Crystal record: BaCd2AgSi (I4mm)

This crystal was modelled from BaMg2AgSi (I4mm) by replacing Mg by Cd.

Structure relaxed by r2SCAN in a DFT program. Relaxed separately: PBEsol and the machine-learned potential PET-OMAD-S.

Computing times, on virtual CPUs of a shared AMD EPYC server
Method | k-points | One run
r2SCAN | 8×8×8 | 69 s on 1 CPU
PBEsol | 8×8×8 | 39 s on 1 CPU
r2SCAN+SOC | 8×8×8 | 2.1 min on 1 CPU
HSE06 | 7×7×7 | 52 s on 6 CPUs
PET-OMAD-S | n/a | 1 s on 1 CPU
One run is the wall time to compute the 5-atom cell from scratch, at fixed geometry with those k-points, plus any analysis of its bands, orbitals and charges, which differs between methods.

The plasma energy is the unscreened one, from the bands' slopes on the Fermi surface, which was sampled on a fine grid of its own, and not on the k-mesh. It is not the plasmon's energy, which is shifted by transitions between bands. Among metals that have been measured, Drude fits to optical data mostly come within 10% of such values for simple and noble metals. They are up to about 40% lower for transition metals and their compounds, and lower still for strongly correlated ones. The mean over directions is a root mean square. The resistivity is only the part that phonons cause in a perfect, ordered crystal, by the Boltzmann equation with harmonic phonons and no thermal expansion. In tests, half of 74 compounds measured 1.1 to 2 times r2SCAN's value, or 1.2 to 2.1 times PBEsol's, in part from their defects. A quarter measured more, carbides often several times as much, and a few about a third less than was computed. The mean over directions is the inverse of the mean conductivity, and is near a polycrystal's value.

Tetragonal, I4mm (No. 107), with a = 4.588 Å, c = 11.777 Å
Cd 4b (0, 1/2, 0.2619)
Si 2a (0, 0, 0.3937)
Ag 2a (0, 0, 0.6133)
Ba 2a (0, 0, 0.0035)

Method | Formation energy (eV/atom) | Volume per atom (Å³) | Resistivity from phonons at 300 K (mean over directions), in μΩ cm | Drude plasma energy (mean over directions), in eV
r2SCAN | −0.303 | 24.79 | 20.5 | 4.53
PBEsol | −0.293 | 23.81 | 17.4 | 4.62
PET-OMAD-S | −0.264 | 23.85 | n/a | n/a

It has no band gap in r2SCAN. It has none in HSE06 either.

At 0 K, r2SCAN finds no imaginary vibration in a supercell of 135 atoms.